Sr2Ca2Pt2Pd (R3m)

Sr2Ca2Pt2Pd was derived from Ca4Pt2Pd (R-3m) by replacing 50% of the Ca by Sr in an ordered pattern.

r2SCAN: meta-GGA DFT, gave the structure
HSE06: hybrid DFT, relaxed for itself
PBEsol: plane-wave DFT, relaxed for itself
HISS+SOC: hybrid DFT, relaxed for itself

Computing times, on virtual CPUs of a shared AMD EPYC server
Method | k-points | One run
r2SCAN | 9×9×9 | 2.8 min on 1 CPU
PBEsol | 9×9×9 | 1.7 min on 1 CPU
r2SCAN+SOC | 9×9×9 | 3.9 min on 2 CPUs
HISS+SOC | 7×7×7 | 4.9 min on 16 CPUs
HSE06 | 7×7×7 | 71 s on 8 CPUs
One run is the wall time to compute the 7-atom cell from scratch, at fixed geometry with those k-points, plus any analysis of its bands, orbitals and charges, which differs between methods.

HSE06 tends to make a metal's bands too wide and its moments too large, so a GGA is often nearer to measurement. HISS+SOC tends to make a metal's bands too wide and its moments too large, so a GGA is often nearer to measurement. HISS is a doubly range-separated hybrid on PBE, with exact exchange only at middle range. The density of states is a broadened average over interpolated bands, and can be 20% or more from the value at the Fermi level itself.

The crystal is trigonal (R3m). Its primitive cell in fractional coordinates:
a, b, c = 5.058, 5.058, 8.76 Å; α, β, γ = 106.78°, 106.78°, 60°
Sr 0.1257 0.1257 0.3771
Sr 0.6241 0.6241 0.8722
Ca 0.876 0.876 0.6281
Ca 0.3741 0.3741 0.1224
Pd 0.0003 0.0003 0.001
Pt 0.2503 0.2503 0.751
Pt 0.7494 0.7494 0.2481

Property | r2SCAN | HSE06 | PBEsol | HISS+SOC
Formation energy (eV/atom) | −0.756 | −0.751 | −0.652 | n/a
Volume per atom (Å³) | 26.14 | 26.71 | 25.27 | 26.73
Bulk modulus (GPa) | 50 | 46 | 51 | n/a
Density of states within 0.4 eV of E_F (states/eV per atom) | 0.31 | 0.27 | 0.31 | 0.27
Shear modulus (GPa) | 21 | 21 | 22 | n/a
Debye temperature from elasticity (K) | 198 | 197 | 199 | n/a

It has no band gap in r2SCAN. It has none in HISS+SOC or HSE06 either.

At 0 K, PBEsol finds no imaginary vibration at the zone centre. Its r2SCAN energy of mixing from Ca4Pt2Pd and Sr4Pt2Pd in the R-3m structure is +24 meV/atom.